Relaxed structures: InSe

Biaxial strain was applied to InSe in the (0001) plane. Positive strain is tensile. The atoms and the rest of the lattice relaxed, so that the only stress is the imposed one.

InSe (R3m), -1.2% biaxial strain in the (0001) plane, relaxed in r2SCAN+D3(BJ) (VASP):
{"group": "R3m", "cell": {"a": 3.975, "c": 25.533}, "sites": [["In", "3a", 0, 0, 0.1087], ["In", "3a", 0, 0, 0.9997], ["Se", "3a", 0, 0, 0.2825], ["Se", "3a", 0, 0, 0.4927]]}

InSe (R3m), -1.2% biaxial strain in the (0001) plane, relaxed in rev-vdW-DF2 (Quantum ESPRESSO):
{"group": "R3m", "cell": {"a": 4.008, "c": 25.407}, "sites": [["In", "3a", 0, 0, 0.0009], ["In", "3a", 0, 0, 0.8907], ["Se", "3a", 0, 0, 0.5057], ["Se", "3a", 0, 0, 0.7191]]}

InSe (R3m), -1.2% biaxial strain in the (0001) plane, relaxed in r2SCAN+D4 (VASP):
{"group": "R3m", "cell": {"a": 3.98, "c": 25.698}, "sites": [["In", "3a", 0, 0, 0], ["In", "3a", 0, 0, 0.1085], ["Se", "3a", 0, 0, 0.2831], ["Se", "3a", 0, 0, 0.492]]}

InSe (R3m), -1.2% biaxial strain in the (0001) plane, relaxed in LDA (SIESTA):
{"group": "R3m", "cell": {"a": 3.956, "c": 24.645}, "sites": [["In", "3a", 0, 0, 0.1099], ["In", "3a", 0, 0, 0.9985], ["Se", "3a", 0, 0, 0.2787], ["Se", "3a", 0, 0, 0.4964]]}

InSe (R3m), +1.2% biaxial strain in the (0001) plane, relaxed in r2SCAN+D3(BJ) (VASP):
{"group": "R3m", "cell": {"a": 4.072, "c": 25.077}, "sites": [["In", "3a", 0, 0, 0.0014], ["In", "3a", 0, 0, 0.8901], ["Se", "3a", 0, 0, 0.5075], ["Se", "3a", 0, 0, 0.7174]]}

InSe (R3m), +1.2% biaxial strain in the (0001) plane, relaxed in rev-vdW-DF2 (Quantum ESPRESSO):
{"group": "R3m", "cell": {"a": 4.105, "c": 24.911}, "sites": [["In", "3a", 0, 0, 0.1105], ["In", "3a", 0, 0, 0.9979], ["Se", "3a", 0, 0, 0.2809], ["Se", "3a", 0, 0, 0.4943]]}

InSe (R3m), +1.2% biaxial strain in the (0001) plane, relaxed in LDA (SIESTA):
{"group": "R3m", "cell": {"a": 4.052, "c": 24.131}, "sites": [["In", "3a", 0, 0, 0.1112], ["In", "3a", 0, 0, 0.9972], ["Se", "3a", 0, 0, 0.2786], ["Se", "3a", 0, 0, 0.4965]]}

InSe (R3m), +2.4% biaxial strain in the (0001) plane, relaxed in r2SCAN+D3(BJ) (VASP):
{"group": "R3m", "cell": {"a": 4.12, "c": 24.831}, "sites": [["In", "3a", 0, 0, 0.002], ["In", "3a", 0, 0, 0.8895], ["Se", "3a", 0, 0, 0.5075], ["Se", "3a", 0, 0, 0.7173]]}

InSe (R3m), +2.4% biaxial strain in the (0001) plane, relaxed in rev-vdW-DF2 (Quantum ESPRESSO):
{"group": "R3m", "cell": {"a": 4.154, "c": 24.656}, "sites": [["In", "3a", 0, 0, 0.1112], ["In", "3a", 0, 0, 0.9972], ["Se", "3a", 0, 0, 0.2808], ["Se", "3a", 0, 0, 0.4943]]}

InSe (R3m), +2.4% biaxial strain in the (0001) plane, relaxed in LDA (SIESTA):
{"group": "R3m", "cell": {"a": 4.1, "c": 23.869}, "sites": [["In", "3a", 0, 0, 0.1119], ["In", "3a", 0, 0, 0.9966], ["Se", "3a", 0, 0, 0.2786], ["Se", "3a", 0, 0, 0.4966]]}

InSe (R3m), +2.4% biaxial strain in the (0001) plane, other dimensions held, relaxed in r2SCAN+D3(BJ) (VASP):
{"group": "R3m", "cell": {"a": 4.12, "c": 25.309}, "sites": [["In", "3a", 0, 0, 0.0011], ["In", "3a", 0, 0, 0.8904], ["Se", "3a", 0, 0, 0.5091], ["Se", "3a", 0, 0, 0.7158]]}

InSe (R3m), +2.4% biaxial strain in the (0001) plane, other dimensions held, relaxed in rev-vdW-DF2 (Quantum ESPRESSO):
{"group": "R3m", "cell": {"a": 4.154, "c": 25.171}, "sites": [["In", "3a", 0, 0, 0.1102], ["In", "3a", 0, 0, 0.9982], ["Se", "3a", 0, 0, 0.2825], ["Se", "3a", 0, 0, 0.4926]]}

InSe (R3m), +2.4% biaxial strain in the (0001) plane, other dimensions held, relaxed in LDA (SIESTA):
{"group": "R3m", "cell": {"a": 4.1, "c": 24.396}, "sites": [["In", "3a", 0, 0, 0.1109], ["In", "3a", 0, 0, 0.9976], ["Se", "3a", 0, 0, 0.2802], ["Se", "3a", 0, 0, 0.4949]]}
